Hexagonal PtTi2Se2Te4 from first principles

PtTi2Se2Te4 was derived from WMo2Se2Te4 (P-6m2) by replacing W by Pt, then replacing Mo by Ti.

Method
Structure relaxed by r2SCAN+rVV10 in the program VASP. Also run on that structure: the hybrid HSE06 (VASP). Relaxed separately: rev-vdW-DF2 (VASP).

Computing times, on virtual CPUs of a shared Intel Xeon server
Method | k-points | One run
r2SCAN+rVV10 (VASP) | 11×11×2 | not given
rev-vdW-DF2 (VASP) | 11×11×2 | not given
mBEEF (VASP) | 11×11×2 | not given
HSE06 (VASP) | 10×10×2 | not given
PBEsol+DMFT (w2dynamics) | 10×10×2 | 6 min on 8 CPUs
One run is the wall time to compute the 9-atom cell from scratch, at fixed geometry with those k-points, plus any analysis of its bands, orbitals and charges, which differs between methods. HSE06 (VASP) takes its exact exchange from every second k-point along each axis. DMFT's k-points and times are for primitive cells, which can have fewer atoms, and one run covers its bands and all the iterations of its loop.

A machine-learned potential finds that this structure, once disturbed, distorts and gains at least 17 meV per atom. HSE06 tends to make a metal's bands too wide and its moments too large, so a GGA is often nearer to measurement. The density of states is a broadened average over interpolated bands, and can be 20% or more from the value at the Fermi level itself.

Structure
data_PtTi2Se2Te4
_symmetry_space_group_name_H-M 'P-6m2'
_symmetry_Int_Tables_number 187
_cell_length_a 3.736
_cell_length_b 3.736
_cell_length_c 19.86
_cell_angle_alpha 90
_cell_angle_beta 90
_cell_angle_gamma 120
loop_
_atom_site_label
_atom_site_fract_x
_atom_site_fract_y
_atom_site_fract_z
Se1 0 0 0.069
Ti1 0 0 0.3119
Te1 0.6667 0.3333 0.2227
Te2 0.6667 0.3333 0.4
Pt1 0.6667 0.3333 0

Properties
Method | Formation energy (eV/atom) | Volume per atom (Å³) | Density of states at E_F (states/eV per atom)
r2SCAN+rVV10 | −0.460 | 26.68 | 0.59
HSE06 | n/a | n/a | 0.22
rev-vdW-DF2 | −0.377 | 25.97 | 0.74

It has no band gap in r2SCAN+rVV10. It has none in HSE06 either. Dynamical mean-field theory (PBEsol+DMFT in w2dynamics; U = 3.7 eV and J = 0.57 eV on Ti d; a static U of 3 eV on Se p and 2 eV on Te p) describes the paramagnet at 600 K. Such results depend on U and J, and some true Mott insulators stay metals. The paramagnet is a Fermi liquid. It has a mass enhancement of 1.1 and no large unscreened d moment.